Computed properties of PbCaZrTiO6 (I-4)

PbCaZrTiO6 was derived from SrCaHf2O6 (I-42m; itself made from SrTiO3 by substitution) by replacing Sr by Pb, then replacing Hf by Ti, then replacing 50% of the Ti by Zr in an ordered pattern.

How was it computed?
r2SCAN: meta-GGA DFT (VASP), gave the structure
PBE0: hybrid DFT (VASP), at the r2SCAN geometry
PBE: plane-wave DFT (GPAW), relaxed for itself

Computing times, on virtual CPUs of a shared server
Method | k-points | One run
r2SCAN (VASP) | 6×6×6 | not given
r2SCAN (GPAW) | 6×6×6 | 26 min on 8 CPUs
PBE (GPAW) | 6×6×6 | 3.9 min on 6 CPUs
mBJ (VASP) | 6×6×6 | not given
PBE0 (VASP) | 3×3×3 | not given
One run is the wall time to compute the 10-atom cell from scratch, at fixed geometry with those k-points, plus any analysis of its bands, orbitals and charges, which differs between methods.

A machine-learned potential finds that this structure, once disturbed, distorts and gains at least 14 meV per atom. The PBE0 k-mesh misses a band edge, which was reached by a step of 0.15 eV along the r2SCAN bands. Spin-orbit coupling is left out of the properties listed below, though the crystal holds Pb. In r2SCAN, the conduction edge lies off the points of symmetry and was only roughly located, which at times puts the electron mass 10% or more off.

What does the calculation predict?
Band gap (eV): r2SCAN gives 2.94, PBE0 gives 4.62, PBE gives 2.53
Formation energy (eV/atom): r2SCAN gives −3.079, PBE gives −2.761
Volume per atom (Å³): r2SCAN gives 12.68, PBE gives 12.89
Harmonic-mean electron mass (m_e): r2SCAN gives 1.043

In r2SCAN the gap is indirect; the valence edge is mainly O p and Pb s; the conduction edge is mainly Ti d.

What is known of its stability?
At 0 K, local-orbital LDA in the program SIESTA finds it unstable, with imaginary vibration at the zone centre (down to 105i cm⁻¹).

Where are the atoms?
The crystal is tetragonal (I-4). Its primitive cell in extended XYZ format, in Å:
10
Lattice="-2.7941 2.7941 4.0598 2.7941 -2.7941 4.0598 2.7941 2.7941 -4.0598" pbc="T T T"
O 1.759 1.67 2.137
O 1.124 -1.035 1.923
O 1.67 3.829 -2.137
O 1.035 1.124 6.197
O 2.794 0 4.003
O 2.794 0 0.057
Ca 0 0 0
Pb 0 0 4.06
Zr 0 2.794 2.03
Ti 2.794 0 2.03